Computed properties of RhTa3O8 (P2/m)

RhTa3O8 was derived from RhIr3O8 (P2/m; itself made from IrO2 by substitution) by replacing Ir by Ta.

Method
Structure relaxed by PBE in a DFT program. Relaxed separately: the machine-learned potential MACE-MPA-0.

Computing times, on virtual CPUs of a shared Intel Xeon (Granite Rapids) server
Method | k-points | One run
PBE | 8×11×4 | 67 s on 2 CPUs
HSE03 | 4×6×2 | 3.9 min on 2 CPUs
MACE-MPA-0 | n/a | under 1 s on 1 CPU
One run is the wall time to compute the 12-atom cell from scratch, at fixed geometry with those k-points, plus any analysis of its bands, orbitals and charges, which differs between methods.

The density of states is a broadened average over interpolated bands, and can be 20% or more from the value at the Fermi level itself. The orbitals' densities at the program's own Fermi level add up to more than the PBE density of states. Two such values in three are over 10% too low, and some by half. A review of the runs doubts the density of states, as the average over energy may be far from the value at the Fermi level itself, and can even change the other way.

Structure
The crystal is monoclinic (P2/m). Its primitive cell in POSCAR format:
RhTa3O8
1.0
-4.8432 0 -0.036
0 -3.065 0
0.0727 0 9.7102
O Rh Ta
8 1 3
Direct
0.2931 0 0.3546
0.2 0.5 0.1037
0.6813 0 0.1596
0.7957 0.5 0.4004
0.3187 0 0.8404
0.2043 0.5 0.5996
0.7069 0 0.6454
0.8 0.5 0.8963
0 0 0
0.4836 0.5 0.239
0.5164 0.5 0.761
0 0 0.5

Properties
Formation energy (eV/atom): PBE gives −2.272, MACE-MPA-0 gives −2.463
Volume per atom (Å³): PBE gives 12.01, MACE-MPA-0 gives 12.08
Bulk modulus (GPa): MACE-MPA-0 gives 112
Density of states within 0.4 eV of E_F (states/eV per atom): PBE gives 0.36

It has no band gap in PBE, and the states at the Fermi level are mainly Ta d and Rh d.

Stability
At 0 K, MACE-MPA-0 finds no imaginary vibration in a supercell of 48 atoms.